Er3MnC4 (Immm)

The starting structure is that of Sc3OsC4 (C2/m), with Sc replaced by Er, and Os replaced by Mn.

Method
VASP relaxed the atoms and the lattice in PBE, with PBE PAW potentials (C, Mn_pv, Er_3), a 520 eV cutoff, Gaussian smearing of 0.1 eV and 6×6×4 k-points along the computed cell's own vectors. The spins are collinear and spin–orbit coupling is left out, so no moment has an orbital part. An atom's moment is the part within a sphere round it, so the atoms' moments needn't add up to the cell's. In a test, such moments on V to Ni lay typically 0.2 to 0.4 μB from measured ordered moments. In a test, a search of spin orders like the one below ended with antiparallel spins for three in four known antiferromagnets, and with parallel ones for seven in eight ferromagnets.

Computing times, on virtual CPUs of a shared Intel Xeon server
Method | k-points | Work | Runs | Total CPU time
PBE (VASP) | 6×6×4 | 1 cell of 16 atoms, relaxed | 4 | 2.4 h
A total includes any relaxation, mostly from another method's geometry, and further runs for band edges, spin states, other properties or references, whose cells and meshes can differ.

The 4f electrons of Er are frozen in the core, as in Er³⁺, so no computed moment includes theirs. By Hund's rules the free ion has 9 μB, from spin and orbit together, and a crystal's field can lower that. The PBE formation energy is against the pure elements, each relaxed by the same method, and has no fitted corrections. In a test on known compounds, such values lay typically 0.05 eV per atom from measured enthalpies, and over 0.18 in one case of ten. It doesn't show whether the crystal is stable against other compounds.

Structure
The crystal is orthorhombic, Immm (No. 71), with a = 3.713 Å, b = 4.510 Å, c = 12.709 Å. These and the sites are of the conventional cell, and the computed one has 16 atoms.

Element | Site | Position | Spin moment in PBE, without the 4f electrons of Er (μB)
C | 8l | 0, 0.1635, 0.3794 | −0.03
Mn | 2b | 1/2, 0, 0 | 2.12
Er | 2d | 0, 1/2, 0 | −0.10
Er | 4i | 0, 0, 0.1875 | −0.03

Results
Property | Method and value
Net spin moment of the 16-atom cell, without the 4f electrons of Er | PBE gives 3.77 μB
Formation energy | PBE gives −0.274 eV/atom
Volume | PBE gives 13.30 Å³ per atom

In PBE the state given has parallel spins, and no gap or one of under 0.1 eV. Its spins started with sizes of 4 μB on Mn. The crystal was first relaxed from a start with parallel spins, and one other pattern of signs was then tried at that geometry. The first state is the one given. The other had antiparallel spins that cancel, and lay 58 meV per atom of Mn above it. An order that wasn't tried may lie lower. The relaxation kept the symmetry of the atoms and their starting spins. Any distortions of under 0.02 Å were then averaged out. The crystal started in the space group C2/m and ended in Immm.